Relaxed structures: Ag4Cu

Films of Ag4Cu were cut with (001), (100), (110) or (101) faces. Each has the bulk's composition, and bare surfaces. Indices refer to the conventional cell of the ordered crystal (P4/nmm). On the cubic axes of the simpler crystal in which Cu and Ag aren't told apart, (001) is of the type {100}, (100) is of the type {110}, (110) is of the type {100} and (101) is of the type {551}. The in-plane lattice was held at the bulk's, and all atoms relaxed.

Ag4Cu (P4/nmm), relaxed in r2SCAN:
{"group": "P4/nmm", "origin": 2, "cell": {"a": 2.894, "c": 19.281}, "sites": [["Ag", "2c", 0.25, 0.25, 0.0537], ["Ag", "2c", 0.25, 0.25, 0.2331], ["Ag", "2c", 0.25, 0.25, 0.4468], ["Ag", "2c", 0.25, 0.25, 0.6598], ["Cu", "2c", 0.25, 0.25, 0.8566]]}

Ag4Cu (P4/nmm), relaxed in r2SCAN+D3(BJ):
{"group": "P4/nmm", "origin": 2, "cell": {"a": 2.872, "c": 19.112}, "sites": [["Ag", "2c", 0.25, 0.25, 0.0536], ["Ag", "2c", 0.25, 0.25, 0.2332], ["Ag", "2c", 0.25, 0.25, 0.4468], ["Ag", "2c", 0.25, 0.25, 0.6598], ["Cu", "2c", 0.25, 0.25, 0.8566]]}

The (001) surface of Ag4Cu (P4/nmm), 19.1 Å film, relaxed in r2SCAN:
10
Lattice="2.8944 0 0 0 2.8944 0 0 0 30.0845" pbc="T T F"
Ag 0 1.447 6.511
Cu 1.447 0 8.19
Ag 0 1.447 9.923
Ag 1.447 0 11.978
Ag 0 1.447 14.019
Ag 1.447 0 16.065
Ag 0 1.447 18.106
Ag 1.447 0 20.162
Cu 0 1.447 21.894
Ag 1.447 0 23.573

The (001) surface of Ag4Cu (P4/nmm), 19.1 Å film, relaxed in PBEsol:
10
Lattice="2.8588 0 0 0 2.8588 0 0 0 30.0845" pbc="T T F"
Ag 0 1.429 6.575
Cu 1.429 0 8.254
Ag 0 1.429 9.987
Ag 1.429 0 12.017
Ag 0 1.429 14.033
Ag 1.429 0 16.052
Ag 0 1.429 18.068
Ag 1.429 0 20.097
Cu 0 1.429 21.831
Ag 1.429 0 23.509

The (001) surface of Ag4Cu (P4/nmm), 19.1 Å film, relaxed in r2SCAN+D3(BJ):
10
Lattice="2.8715 0 0 0 2.8715 0 0 0 30.0845" pbc="T T F"
Ag 0 1.436 6.54
Cu 1.436 0 8.231
Ag 0 1.436 9.962
Ag 1.436 0 12.003
Ag 0 1.436 14.028
Ag 1.436 0 16.057
Ag 0 1.436 18.082
Ag 1.436 0 20.122
Cu 0 1.436 21.854
Ag 1.436 0 23.544

The (100) surface of Ag4Cu (P4/nmm), 11.4 Å film, relaxed in r2SCAN:
40
Lattice="2.8944 0 0 0 19.2787 0 0 0 23.0066" pbc="T T F"
Ag 1.447 6.673 6.432
Ag 1.447 10.767 6.488
Ag 1.447 14.977 6.578
Ag 1.447 17.916 6.581
Cu 1.447 2.699 6.767
Ag 0 0.813 7.799
Ag 0 4.614 7.751
Ag 0 8.708 7.775
Ag 0 12.817 7.792
Cu 0 16.438 8.218
Cu 1.447 2.754 9.221
Ag 1.447 6.648 9.26
Ag 1.447 10.746 9.322
Ag 1.447 14.64 9.497
Ag 1.447 18.244 9.471
Ag 0 4.531 10.634
Ag 0 1.078 10.721
Ag 0 8.682 10.715
Ag 0 12.652 10.893
Cu 0 16.443 10.873
Cu 1.447 2.835 12.134
Ag 1.447 6.627 12.114
Ag 1.447 10.597 12.291
Ag 1.447 18.201 12.286
Ag 1.447 14.748 12.373
Ag 0 1.035 13.535
Ag 0 4.638 13.51
Ag 0 8.533 13.685
Ag 0 12.631 13.747
Cu 0 16.524 13.785
Cu 1.447 2.84 14.788
Ag 1.447 6.461 15.214
Ag 1.447 10.571 15.231
Ag 1.447 18.465 15.207
Ag 1.447 14.665 15.256
Cu 0 16.579 16.239
Ag 0 1.362 16.426
Ag 0 4.302 16.429
Ag 0 8.512 16.519
Ag 0 12.606 16.575

The (100) surface of Ag4Cu (P4/nmm), 11.4 Å film, relaxed in PBEsol:
40
Lattice="2.8588 0 0 0 19.1326 0 0 0 23.0066" pbc="T T F"
Ag 1.429 6.626 6.505
Ag 1.429 10.685 6.554
Ag 1.429 14.845 6.635
Ag 1.429 17.78 6.638
Cu 1.429 2.684 6.806
Ag 0 0.806 7.844
Ag 0 4.583 7.807
Ag 0 8.646 7.833
Ag 0 12.712 7.852
Cu 0 16.304 8.255
Cu 1.429 2.73 9.258
Ag 1.429 6.604 9.287
Ag 1.429 10.662 9.353
Ag 1.429 14.52 9.525
Ag 1.429 18.105 9.488
Ag 0 4.516 10.643
Ag 0 1.051 10.734
Ag 0 8.616 10.728
Ag 0 12.551 10.902
Cu 0 16.318 10.891
Cu 1.429 2.815 12.115
Ag 1.429 6.581 12.105
Ag 1.429 10.517 12.278
Ag 1.429 18.081 12.273
Ag 1.429 14.617 12.363
Ag 0 1.028 13.519
Ag 0 4.612 13.481
Ag 0 8.47 13.653
Ag 0 12.528 13.719
Cu 0 16.402 13.749
Cu 1.429 2.829 14.752
Ag 1.429 6.421 15.154
Ag 1.429 10.487 15.174
Ag 1.429 14.55 15.2
Ag 1.429 18.326 15.163
Cu 0 16.448 16.2
Ag 0 1.352 16.369
Ag 0 4.287 16.372
Ag 0 8.448 16.453
Ag 0 12.506 16.502

The (100) surface of Ag4Cu (P4/nmm), 11.4 Å film, relaxed in r2SCAN+D3(BJ):
40
Lattice="2.8715 0 0 0 19.1122 0 0 0 23.0066" pbc="T T F"
Ag 1.436 6.619 6.436
Ag 1.436 10.679 6.487
Ag 1.436 14.839 6.573
Ag 1.436 17.765 6.577
Cu 1.436 2.673 6.76
Ag 0 0.803 7.815
Ag 0 4.572 7.769
Ag 0 8.638 7.795
Ag 0 12.706 7.816
Cu 0 16.294 8.219
Cu 1.436 2.723 9.225
Ag 1.436 6.591 9.267
Ag 1.436 10.658 9.331
Ag 1.436 14.517 9.507
Ag 1.436 18.082 9.477
Ag 0 4.489 10.633
Ag 0 1.062 10.726
Ag 0 8.608 10.718
Ag 0 12.546 10.901
Cu 0 16.303 10.878
Cu 1.436 2.809 12.129
Ag 1.436 6.566 12.106
Ag 1.436 10.504 12.288
Ag 1.436 18.05 12.281
Ag 1.436 14.623 12.374
Ag 0 1.03 13.53
Ag 0 4.595 13.499
Ag 0 8.455 13.675
Ag 0 12.521 13.739
Cu 0 16.389 13.782
Cu 1.436 2.819 14.788
Ag 1.436 6.406 15.19
Ag 1.436 10.474 15.212
Ag 1.436 14.54 15.238
Ag 1.436 18.309 15.191
Cu 0 16.439 16.246
Ag 0 1.347 16.43
Ag 0 4.273 16.433
Ag 0 8.433 16.519
Ag 0 12.493 16.57

The (110) surface of Ag4Cu (P4/nmm), 8.1 Å film, relaxed in r2SCAN:
40
Lattice="19.2787 0 0 0 4.0933 0 0 0 19.0649" pbc="T T F"
Ag 10.652 1.023 6.433
Ag 8.626 3.07 6.433
Ag 6.582 1.023 6.456
Ag 14.774 1.023 6.491
Ag 18.201 1.023 6.5
Ag 1.078 3.07 6.5
Ag 4.505 3.07 6.491
Ag 12.697 3.07 6.456
Cu 2.807 1.023 6.705
Cu 16.472 3.07 6.705
Ag 1.007 1.023 8.525
Ag 4.614 1.023 8.539
Ag 8.635 1.023 8.482
Ag 12.647 1.023 8.474
Cu 16.475 1.023 8.536
Cu 2.804 3.07 8.536
Ag 6.632 3.07 8.474
Ag 10.643 3.07 8.482
Ag 14.665 3.07 8.539
Ag 18.272 3.07 8.525
Cu 2.804 1.023 10.529
Ag 14.665 1.023 10.526
Ag 18.272 1.023 10.54
Ag 1.007 3.07 10.54
Ag 4.614 3.07 10.526
Cu 16.475 3.07 10.529
Ag 6.632 1.023 10.591
Ag 10.643 1.023 10.583
Ag 8.635 3.07 10.583
Ag 12.647 3.07 10.591
Cu 16.472 1.023 12.36
Cu 2.807 3.07 12.36
Ag 1.078 1.023 12.565
Ag 4.505 1.023 12.574
Ag 8.626 1.023 12.632
Ag 12.697 1.023 12.609
Ag 6.582 3.07 12.609
Ag 10.652 3.07 12.632
Ag 14.774 3.07 12.574
Ag 18.201 3.07 12.565

The (110) surface of Ag4Cu (P4/nmm), 8.1 Å film, relaxed in PBEsol:
40
Lattice="19.1326 0 0 0 4.043 0 0 0 19.0649" pbc="T T F"
Ag 6.539 1.011 6.495
Ag 10.57 1.011 6.476
Ag 14.644 1.011 6.526
Ag 18.075 1.011 6.531
Ag 1.058 3.032 6.531
Ag 4.488 3.032 6.526
Ag 8.562 3.032 6.476
Ag 12.593 3.032 6.495
Cu 2.786 1.011 6.719
Cu 16.346 3.032 6.719
Ag 0.997 1.011 8.534
Ag 4.583 1.011 8.547
Ag 8.57 1.011 8.496
Ag 12.55 1.011 8.489
Cu 16.348 1.011 8.544
Cu 2.784 3.032 8.544
Ag 6.582 3.032 8.489
Ag 10.563 3.032 8.496
Ag 14.549 3.032 8.547
Ag 18.136 3.032 8.534
Cu 2.784 1.011 10.521
Ag 14.549 1.011 10.518
Ag 18.136 1.011 10.531
Ag 0.997 3.032 10.531
Ag 4.583 3.032 10.518
Cu 16.348 3.032 10.521
Ag 6.582 1.011 10.576
Ag 10.563 1.011 10.569
Ag 8.57 3.032 10.569
Ag 12.55 3.032 10.576
Cu 16.346 1.011 12.346
Cu 2.786 3.032 12.346
Ag 1.058 1.011 12.534
Ag 4.488 1.011 12.539
Ag 14.644 3.032 12.539
Ag 18.075 3.032 12.534
Ag 8.562 1.011 12.589
Ag 12.593 1.011 12.57
Ag 6.539 3.032 12.57
Ag 10.57 3.032 12.589

The (110) surface of Ag4Cu (P4/nmm), 8.1 Å film, relaxed in r2SCAN+D3(BJ):
40
Lattice="19.1122 0 0 0 4.0609 0 0 0 19.0649" pbc="T T F"
Ag 10.563 1.015 6.432
Ag 8.549 3.046 6.432
Ag 6.519 1.015 6.452
Ag 14.649 1.015 6.481
Ag 18.051 1.015 6.487
Ag 1.061 3.046 6.487
Ag 4.463 3.046 6.481
Ag 12.594 3.046 6.452
Cu 2.776 1.015 6.69
Cu 16.336 3.046 6.69
Ag 0.998 1.015 8.526
Ag 4.563 1.015 8.539
Ag 8.557 1.015 8.485
Ag 12.546 1.015 8.477
Cu 16.338 1.015 8.532
Cu 2.774 3.046 8.532
Ag 6.566 3.046 8.477
Ag 10.555 3.046 8.485
Ag 14.549 3.046 8.539
Ag 18.114 3.046 8.526
Cu 2.774 1.015 10.533
Ag 14.549 1.015 10.526
Ag 18.114 1.015 10.539
Ag 0.998 3.046 10.539
Ag 4.563 3.046 10.526
Cu 16.338 3.046 10.533
Ag 6.566 1.015 10.588
Ag 10.555 1.015 10.58
Ag 8.557 3.046 10.58
Ag 12.546 3.046 10.588
Cu 16.336 1.015 12.375
Cu 2.776 3.046 12.375
Ag 1.061 1.015 12.578
Ag 4.463 1.015 12.584
Ag 8.549 1.015 12.633
Ag 12.594 1.015 12.613
Ag 6.519 3.046 12.613
Ag 10.563 3.046 12.633
Ag 14.649 3.046 12.584
Ag 18.051 3.046 12.578

The (101) surface of Ag4Cu (P4/nmm), 11.3 Å film, relaxed in r2SCAN:
40
Lattice="19.4948 0 0 0 2.8944 0 0 0 23.7976" pbc="T T F"
Ag 6.096 0 6.597
Cu 16.373 1.447 6.869
Ag 10.209 0 7.042
Ag 0.955 1.447 7.216
Ag 14.311 0 7.534
Ag 3.873 1.447 7.6
Ag 18.121 0 8.124
Ag 8.008 1.447 8.107
Ag 12.086 1.447 8.576
Cu 2.189 0 9.028
Cu 15.951 1.447 9.264
Ag 5.8 0 9.374
Ag 9.833 0 9.84
Ag 0.233 1.447 10.057
Ag 13.908 0 10.334
Ag 3.676 1.447 10.64
Ag 17.43 0 10.962
Ag 7.654 1.447 11.051
Ag 11.664 1.447 11.489
Cu 1.723 0 11.792
Cu 15.429 1.447 12.006
Ag 5.488 0 12.308
Ag 9.497 0 12.747
Ag 19.217 1.447 12.836
Ag 13.476 0 13.158
Ag 3.244 1.447 13.464
Ag 16.918 0 13.741
Ag 7.319 1.447 13.957
Ag 11.352 1.447 14.423
Cu 1.201 0 14.533
Cu 14.963 1.447 14.769
Ag 5.066 0 15.221
Ag 9.143 0 15.691
Ag 18.525 1.447 15.673
Ag 13.279 0 16.197
Ag 2.84 1.447 16.264
Ag 16.197 0 16.581
Ag 6.943 1.447 16.755
Cu 0.779 0 16.929
Ag 11.056 1.447 17.201

The (101) surface of Ag4Cu (P4/nmm), 11.3 Å film, relaxed in PBEsol:
40
Lattice="19.345 0 0 0 2.8588 0 0 0 23.7976" pbc="T T F"
Ag 6.053 0 6.656
Cu 16.239 1.429 6.898
Ag 10.126 0 7.1
Ag 0.944 1.429 7.271
Ag 14.191 0 7.588
Ag 3.853 1.429 7.658
Ag 17.975 0 8.161
Ag 7.946 1.429 8.154
Ag 11.985 1.429 8.621
Cu 2.173 0 9.068
Cu 15.824 1.429 9.288
Ag 5.762 0 9.401
Ag 9.754 0 9.863
Ag 0.216 1.429 10.068
Ag 13.791 0 10.353
Ag 3.666 1.429 10.655
Ag 17.296 0 10.975
Ag 7.597 1.429 11.061
Ag 11.566 1.429 11.492
Cu 1.713 0 11.782
Cu 15.308 1.429 12.016
Ag 5.454 0 12.305
Ag 9.423 0 12.736
Ag 19.069 1.429 12.822
Ag 13.354 0 13.143
Ag 3.229 1.429 13.445
Ag 16.804 0 13.729
Ag 7.266 1.429 13.934
Ag 11.258 1.429 14.397
Cu 1.196 0 14.51
Cu 14.847 1.429 14.729
Ag 5.035 0 15.177
Ag 9.074 0 15.643
Ag 18.39 1.429 15.636
Ag 13.167 0 16.139
Ag 2.829 1.429 16.21
Ag 16.076 0 16.526
Ag 6.894 1.429 16.698
Cu 0.782 0 16.899
Ag 10.967 1.429 17.141

The (101) surface of Ag4Cu (P4/nmm), 11.3 Å film, relaxed in r2SCAN+D3(BJ):
40
Lattice="19.3267 0 0 0 2.8715 0 0 0 23.7976" pbc="T T F"
Ag 6.065 0 6.598
Cu 16.238 1.436 6.87
Ag 10.133 0 7.041
Ag 0.948 1.436 7.212
Ag 14.179 0 7.541
Ag 3.845 1.436 7.6
Ag 17.969 0 8.145
Ag 7.949 1.436 8.128
Ag 11.979 1.436 8.602
Cu 2.172 0 9.03
Cu 15.816 1.436 9.267
Ag 5.749 0 9.377
Ag 9.752 0 9.852
Ag 0.234 1.436 10.065
Ag 13.793 0 10.341
Ag 3.644 1.436 10.64
Ag 17.28 0 10.967
Ag 7.587 1.436 11.053
Ag 11.567 1.436 11.496
Cu 1.709 0 11.788
Cu 15.295 1.436 12.009
Ag 5.437 0 12.302
Ag 9.417 0 12.744
Ag 19.051 1.436 12.831
Ag 13.36 0 13.158
Ag 3.211 1.436 13.457
Ag 16.77 0 13.733
Ag 7.252 1.436 13.946
Ag 11.255 1.436 14.421
Cu 1.188 0 14.531
Cu 14.832 1.436 14.768
Ag 5.025 0 15.195
Ag 9.055 0 15.669
Ag 18.362 1.436 15.653
Ag 13.159 0 16.198
Ag 2.825 1.436 16.256
Ag 16.056 0 16.586
Ag 6.871 1.436 16.756
Cu 0.766 0 16.928
Ag 10.939 1.436 17.199
